Relaxed structures: Sr3Zr3In2N2

Biaxial strain was applied to Sr3Zr3In2N2 in the (001) plane. Positive strain is tensile. The atoms and the rest of the lattice relaxed, so that the only stress is the imposed one.

Sr3Zr3In2N2 (P-4m2), -2.4% biaxial strain in the (001) plane, relaxed in PBEsol (Quantum ESPRESSO):
{"group": "P-4m2", "cell": {"a": 4.66, "c": 9.71}, "sites": [["In", "1b", 0.5, 0.5, 0], ["In", "1c", 0.5, 0.5, 0.5], ["N", "2e", 0, 0, 0.2221], ["Sr", "1d", 0, 0, 0.5], ["Sr", "2g", 0, 0.5, 0.7367], ["Zr", "1a", 0, 0, 0], ["Zr", "2g", 0, 0.5, 0.2235]]}

Sr3Zr3In2N2 (P-4m2), -1.2% biaxial strain in the (001) plane, relaxed in PBEsol (Quantum ESPRESSO):
{"group": "P-4m2", "cell": {"a": 4.717, "c": 9.63}, "sites": [["In", "1b", 0.5, 0.5, 0], ["In", "1c", 0.5, 0.5, 0.5], ["N", "2e", 0, 0, 0.2235], ["Sr", "1d", 0, 0, 0.5], ["Sr", "2g", 0, 0.5, 0.7394], ["Zr", "1a", 0, 0, 0], ["Zr", "2g", 0, 0.5, 0.2242]]}

Sr3Zr3In2N2 (P-4m2), +1.2% biaxial strain in the (001) plane, relaxed in PBEsol (Quantum ESPRESSO):
{"group": "P-4m2", "cell": {"a": 4.832, "c": 9.497}, "sites": [["In", "1b", 0.5, 0.5, 0], ["In", "1c", 0.5, 0.5, 0.5], ["N", "2e", 0, 0, 0.2252], ["Sr", "1d", 0, 0, 0.5], ["Sr", "2g", 0, 0.5, 0.7438], ["Zr", "1a", 0, 0, 0], ["Zr", "2g", 0, 0.5, 0.2248]]}

Sr3Zr3In2N2 (P-4m2), +2.4% biaxial strain in the (001) plane, relaxed in PBEsol (Quantum ESPRESSO):
{"group": "P-4m2", "cell": {"a": 4.889, "c": 9.439}, "sites": [["In", "1b", 0.5, 0.5, 0], ["In", "1c", 0.5, 0.5, 0.5], ["N", "2e", 0, 0, 0.2256], ["Sr", "1d", 0, 0, 0.5], ["Sr", "2g", 0, 0.5, 0.7458], ["Zr", "1a", 0, 0, 0], ["Zr", "2g", 0, 0.5, 0.2245]]}

Sr3Zr3In2N2 (P-4m2), +2.4% biaxial strain in the (001) plane, other dimensions held, relaxed in PBEsol (Quantum ESPRESSO):
{"group": "P-4m2", "cell": {"a": 4.889, "c": 9.56}, "sites": [["In", "1b", 0.5, 0.5, 0], ["In", "1c", 0.5, 0.5, 0.5], ["N", "2e", 0, 0, 0.224], ["Sr", "1d", 0, 0, 0.5], ["Sr", "2g", 0, 0.5, 0.7462], ["Zr", "1a", 0, 0, 0], ["Zr", "2g", 0, 0.5, 0.223]]}
